Relaxed structures: Ca3CdZn2N2As2

In Ca3CdZn2N2As2, every Cd atom was replaced by Mg, Sr or Ba. Each began in the structure of Ca3CdZn2N2As2, and the atoms and the lattice relaxed within its symmetry.

Ca3CdZn2N2As2 (Pm), relaxed in HSE06 (VASP):
{"group": "Pm", "cell": {"a": 6.701, "b": 3.821, "c": 7.727, "beta": 106.87}, "sites": [["As", "1a", 0.314, 0, 0.6807], ["As", "1b", 0.689, 0.5, 0.3052], ["Ca", "1a", 0.8043, 0, 0.0319], ["Ca", "1a", 0.8571, 0, 0.6276], ["Ca", "1b", 0.2005, 0.5, 0.9778], ["Cd", "1b", 0.1242, 0.5, 0.3628], ["N", "1a", 0.1634, 0, 0.175], ["N", "1b", 0.8437, 0.5, 0.8275], ["Zn", "1a", 0.4592, 0, 0.2899], ["Zn", "1b", 0.5446, 0.5, 0.7217]]}

Ca3MgZn2N2As2 (Pm), relaxed in PBEsol (VASP):
{"group": "Pm", "cell": {"a": 6.601, "b": 3.748, "c": 7.611, "beta": 106.61}, "sites": [["As", "1a", 0.311, 0, 0.6756], ["As", "1b", 0.6896, 0.5, 0.3059], ["Ca", "1a", 0.7984, 0, 0.0316], ["Ca", "1a", 0.8554, 0, 0.6249], ["Ca", "1b", 0.2038, 0.5, 0.9766], ["Mg", "1b", 0.1383, 0.5, 0.3561], ["N", "1a", 0.1558, 0, 0.1879], ["N", "1b", 0.846, 0.5, 0.8286], ["Zn", "1a", 0.4564, 0, 0.2943], ["Zn", "1b", 0.5454, 0.5, 0.7185]]}

Ca3MgZn2N2As2 (Pm), relaxed in r2SCAN (VASP):
{"group": "Pm", "cell": {"a": 6.642, "b": 3.765, "c": 7.765, "beta": 107.19}, "sites": [["As", "1a", 0.3069, 0, 0.6805], ["As", "1b", 0.6958, 0.5, 0.3039], ["Ca", "1a", 0.8007, 0, 0.0323], ["Ca", "1a", 0.847, 0, 0.6256], ["Ca", "1b", 0.2008, 0.5, 0.9744], ["Mg", "1b", 0.1443, 0.5, 0.3543], ["N", "1a", 0.162, 0, 0.191], ["N", "1b", 0.8405, 0.5, 0.8292], ["Zn", "1a", 0.4635, 0, 0.2806], ["Zn", "1b", 0.5385, 0.5, 0.7282]]}

SrCa3Zn2N2As2 (Pm), relaxed in PBEsol (VASP):
{"group": "Pm", "cell": {"a": 6.695, "b": 3.871, "c": 8.086, "beta": 107.54}, "sites": [["As", "1a", 0.3112, 0, 0.7102], ["As", "1b", 0.6908, 0.5, 0.3029], ["Ca", "1a", 0.8119, 0, 0.0323], ["Ca", "1a", 0.8137, 0, 0.629], ["Ca", "1b", 0.188, 0.5, 0.9628], ["N", "1a", 0.1672, 0, 0.1592], ["N", "1b", 0.8323, 0.5, 0.8273], ["Sr", "1b", 0.1837, 0.5, 0.3791], ["Zn", "1a", 0.466, 0, 0.2363], ["Zn", "1b", 0.5351, 0.5, 0.7609]]}

SrCa3Zn2N2As2 (Pm), relaxed in r2SCAN (VASP):
{"group": "Pm", "cell": {"a": 6.741, "b": 3.898, "c": 8.178, "beta": 107.64}, "sites": [["As", "1a", 0.3133, 0, 0.7106], ["As", "1b", 0.6886, 0.5, 0.3021], ["Ca", "1a", 0.8114, 0, 0.0315], ["Ca", "1a", 0.8148, 0, 0.6294], ["Ca", "1b", 0.1886, 0.5, 0.9636], ["N", "1a", 0.1683, 0, 0.1597], ["N", "1b", 0.8311, 0.5, 0.8272], ["Sr", "1b", 0.183, 0.5, 0.3786], ["Zn", "1a", 0.4661, 0, 0.2369], ["Zn", "1b", 0.5348, 0.5, 0.7602]]}

BaCa3Zn2N2As2 (Pm), relaxed in PBEsol (VASP):
{"group": "Pm", "cell": {"a": 6.782, "b": 3.912, "c": 8.224, "beta": 107.39}, "sites": [["As", "1a", 0.325, 0, 0.7275], ["As", "1b", 0.6826, 0.5, 0.2979], ["Ba", "1b", 0.1849, 0.5, 0.3833], ["Ca", "1a", 0.805, 0, 0.631], ["Ca", "1a", 0.8148, 0, 0.0301], ["Ca", "1b", 0.1851, 0.5, 0.9593], ["N", "1a", 0.1663, 0, 0.1504], ["N", "1b", 0.8331, 0.5, 0.8249], ["Zn", "1a", 0.4626, 0, 0.2228], ["Zn", "1b", 0.5405, 0.5, 0.7728]]}

BaCa3Zn2N2As2 (Pm), relaxed in r2SCAN (VASP):
{"group": "Pm", "cell": {"a": 6.826, "b": 3.941, "c": 8.35, "beta": 107.63}, "sites": [["As", "1a", 0.3253, 0, 0.7282], ["As", "1b", 0.6814, 0.5, 0.2976], ["Ba", "1b", 0.185, 0.5, 0.3823], ["Ca", "1a", 0.8069, 0, 0.6325], ["Ca", "1a", 0.8142, 0, 0.0287], ["Ca", "1b", 0.1858, 0.5, 0.9605], ["N", "1a", 0.1679, 0, 0.1499], ["N", "1b", 0.831, 0.5, 0.825], ["Zn", "1a", 0.4639, 0, 0.2234], ["Zn", "1b", 0.5386, 0.5, 0.7718]]}

Ca3MgZn2N2As2 (Pm), held on the lattice of Ca3CdZn2N2As2, relaxed in HSE06 (VASP):
{"group": "Pm", "cell": {"a": 6.701, "b": 3.821, "c": 7.729, "beta": 106.88}, "sites": [["As", "1a", 0.3115, 0, 0.6795], ["As", "1b", 0.6912, 0.5, 0.305], ["Ca", "1a", 0.8027, 0, 0.033], ["Ca", "1a", 0.8531, 0, 0.6264], ["Ca", "1b", 0.1986, 0.5, 0.9735], ["Mg", "1b", 0.1389, 0.5, 0.3528], ["N", "1a", 0.1594, 0, 0.1905], ["N", "1b", 0.8428, 0.5, 0.8286], ["Zn", "1a", 0.4592, 0, 0.2864], ["Zn", "1b", 0.5426, 0.5, 0.7242]]}

Ca3MgZn2N2As2 (Pm), held on the lattice of Ca3CdZn2N2As2, relaxed in PBEsol (VASP):
{"group": "Pm", "cell": {"a": 6.613, "b": 3.804, "c": 7.488, "beta": 105.92}, "sites": [["As", "1a", 0.3178, 0, 0.6756], ["As", "1b", 0.6823, 0.5, 0.3063], ["Ca", "1a", 0.7976, 0, 0.032], ["Ca", "1a", 0.8601, 0, 0.6236], ["Ca", "1b", 0.2048, 0.5, 0.9756], ["Mg", "1b", 0.1341, 0.5, 0.3561], ["N", "1a", 0.1528, 0, 0.1878], ["N", "1b", 0.8486, 0.5, 0.8276], ["Zn", "1a", 0.4518, 0, 0.3024], ["Zn", "1b", 0.55, 0.5, 0.713]]}

Ca3MgZn2N2As2 (Pm), held on the lattice of Ca3CdZn2N2As2, relaxed in r2SCAN (VASP):
{"group": "Pm", "cell": {"a": 6.676, "b": 3.823, "c": 7.735, "beta": 107.17}, "sites": [["As", "1a", 0.3101, 0, 0.6822], ["As", "1b", 0.6924, 0.5, 0.3033], ["Ca", "1a", 0.8016, 0, 0.033], ["Ca", "1a", 0.8473, 0, 0.6253], ["Ca", "1b", 0.1997, 0.5, 0.9734], ["Mg", "1b", 0.1447, 0.5, 0.3549], ["N", "1a", 0.1617, 0, 0.191], ["N", "1b", 0.8406, 0.5, 0.8287], ["Zn", "1a", 0.4624, 0, 0.2801], ["Zn", "1b", 0.5395, 0.5, 0.7281]]}
